Relaxed structures: ScTaRu2

Films of ScTaRu2 with (110) faces were cut to different thicknesses. Each has the bulk's composition, and bare surfaces. The in-plane lattice was held at the bulk's, and all atoms relaxed.

ScTaRu2 (Fm-3m), relaxed in PBEsol:
{"group": "Fm-3m", "cell": {"a": 6.288}, "sites": [["Ru", "8c", 0.25, 0.25, 0.25], ["Sc", "4b", 0, 0, 0.5], ["Ta", "4a", 0, 0, 0]]}

The (110) surface of ScTaRu2 (Fm-3m), 4.4 Å film, relaxed in PBEsol:
8
Lattice="4.446 0 0 0 6.2875 0 0 0 15.223" pbc="T T F"
Sc 2.223 0 6.249
Ru 0 1.682 6.644
Ru 0 4.605 6.644
Ta 2.223 3.144 6.755
Ta 0 0 8.468
Ru 2.223 1.462 8.579
Ru 2.223 4.826 8.579
Sc 0 3.144 8.974

The (110) surface of ScTaRu2 (Fm-3m), 6.7 Å film, relaxed in PBEsol:
12
Lattice="4.446 0 0 0 6.2875 0 0 0 17.446" pbc="T T F"
Sc 2.223 0 6.265
Ru 0 1.62 6.626
Ta 2.223 3.144 6.648
Ru 0 4.668 6.626
Ta 0 0 8.723
Ru 2.223 1.523 8.723
Sc 0 3.144 8.723
Ru 2.223 4.765 8.723
Ru 0 1.62 10.82
Ta 2.223 3.144 10.798
Ru 0 4.668 10.82
Sc 2.223 0 11.181

The (110) surface of ScTaRu2 (Fm-3m), 8.9 Å film, relaxed in PBEsol:
16
Lattice="4.446 0 0 0 6.2875 0 0 0 19.6689" pbc="T T F"
Sc 2.223 0 6.246
Ru 0 1.636 6.632
Ru 0 4.652 6.632
Ta 2.223 3.144 6.667
Ta 0 0 8.593
Ru 2.223 1.551 8.71
Ru 2.223 4.736 8.71
Sc 0 3.144 8.788
Sc 2.223 0 10.881
Ru 0 1.593 10.959
Ru 0 4.695 10.959
Ta 2.223 3.144 11.076
Ta 0 0 13.002
Ru 2.223 1.508 13.037
Ru 2.223 4.78 13.037
Sc 0 3.144 13.423

The (110) surface of ScTaRu2 (Fm-3m), 11.1 Å film, relaxed in PBEsol:
20
Lattice="4.446 0 0 0 6.2875 0 0 0 21.8919" pbc="T T F"
Sc 2.223 0 6.242
Ru 0 1.624 6.64
Ta 2.223 3.144 6.646
Ru 0 4.664 6.64
Ta 0 0 8.628
Ru 2.223 1.549 8.721
Ru 2.223 4.739 8.721
Sc 0 3.144 8.763
Sc 2.223 0 10.946
Ru 0 1.57 10.946
Ta 2.223 3.144 10.946
Ru 0 4.718 10.946
Sc 0 3.144 13.129
Ru 2.223 1.549 13.171
Ru 2.223 4.739 13.171
Ta 0 0 13.264
Ta 2.223 3.144 15.246
Ru 0 1.624 15.252
Ru 0 4.664 15.252
Sc 2.223 0 15.65
